Relaxed structures: Ni2InSb

In Ni2InSb, every Ni atom was replaced by Cu, Pd or Ag. Each began in the structure of Ni2InSb, and the atoms and the lattice relaxed within its symmetry.

Pd2InSb (Pmma), relaxed in PBE (VASP):
{"group": "Pmma", "cell": {"a": 5.623, "b": 4.186, "c": 7.077}, "sites": [["In", "2e", 0.25, 0, 0.661], ["Pd", "2a", 0, 0, 0], ["Pd", "2d", 0, 0.5, 0.5], ["Sb", "2f", 0.25, 0.5, 0.1674]]}

Cu2InSb (Pmma), held on the lattice of Ni2InSb, relaxed in PBE (VASP):
{"group": "Pmma", "cell": {"a": 5.114, "b": 4.002, "c": 6.888}, "sites": [["Cu", "2a", 0, 0, 0], ["Cu", "2d", 0, 0.5, 0.5], ["In", "2e", 0.25, 0, 0.664], ["Sb", "2f", 0.25, 0.5, 0.1701]]}
